Relaxed structures: Ca2AgIn

The outermost plane of Ca on both faces of a (100) film of Ca2AgIn was replaced by Sr, Ba or La. The film has 16 atoms in its cell. They relaxed, at the in-plane lattice that an earlier step gave it.

A (100) film of Ca2AgIn, about 10 Å thick ({110} on the underlying cubic axes), relaxed in PBEsol:
16
Lattice="3.7292 0 0 0 10.5399 0 0 0 20.8516" pbc="T T F"
Ca 0 3.582 6.249
In 1.865 6.28 6.548
Ca 0 9.093 6.459
Ag 1.865 1.077 6.934
In 1.865 4.015 8.871
Ag 1.865 9.282 8.892
Ca 0 6.68 9.231
Ca 0 1.282 9.259
Ca 0 3.86 11.62
Ca 0 9.258 11.593
Ag 1.865 1.258 11.959
In 1.865 6.525 11.98
Ag 1.865 9.463 13.918
In 1.865 4.26 14.304
Ca 0 1.447 14.393
Ca 0 6.957 14.603

A (100) film of Ca2AgIn, about 10 Å thick ({110} on the underlying cubic axes), with Sr for the outermost Ca, relaxed in PBEsol:
16
Lattice="3.7292 0 0 0 10.5399 0 0 0 21.3544" pbc="T T F"
Sr 0 3.528 6.287
Ca 0 9.055 6.697
In 1.865 6.306 6.816
Ag 1.865 0.979 7.189
In 1.865 4.014 9.101
Ag 1.865 9.263 9.141
Ca 0 1.278 9.511
Ca 0 6.678 9.499
Ca 0 9.262 11.844
Ca 0 3.862 11.856
Ag 1.865 1.277 12.213
In 1.865 6.526 12.253
Ag 1.865 9.561 14.165
In 1.865 4.234 14.538
Ca 0 1.485 14.658
Sr 0 7.012 15.067

A (100) film of Ca2AgIn, about 10 Å thick ({110} on the underlying cubic axes), with Ba for the outermost Ca, relaxed in PBEsol:
16
Lattice="3.7292 0 0 0 10.5399 0 0 0 21.3544" pbc="T T F"
Ba 0 3.482 6.035
Ca 0 9.005 6.695
In 1.865 6.302 6.866
Ag 1.865 0.93 7.194
In 1.865 3.952 8.986
Ag 1.865 9.217 9.141
Ca 0 1.262 9.503
Ca 0 6.645 9.549
Ca 0 3.895 11.806
Ca 0 9.278 11.851
Ag 1.865 1.323 12.214
In 1.865 6.588 12.368
Ag 1.865 9.61 14.16
In 1.865 4.238 14.489
Ca 0 1.535 14.659
Ba 0 7.058 15.319

A (100) film of Ca2AgIn, about 10 Å thick ({110} on the underlying cubic axes), with La for the outermost Ca, relaxed in PBEsol:
16
Lattice="3.7292 0 0 0 10.5399 0 0 0 21.3544" pbc="T T F"
La 0 3.597 6.428
Ca 0 9.135 6.73
In 1.865 6.295 6.762
Ag 1.865 1.09 7.18
In 1.865 3.963 9.111
Ag 1.865 9.244 9.171
Ca 0 1.254 9.519
Ca 0 6.675 9.483
Ca 0 9.286 11.836
Ca 0 3.865 11.871
Ag 1.865 1.296 12.184
In 1.865 6.577 12.244
Ag 1.865 9.45 14.174
Ca 0 1.405 14.624
In 1.865 4.244 14.593
La 0 6.943 14.926
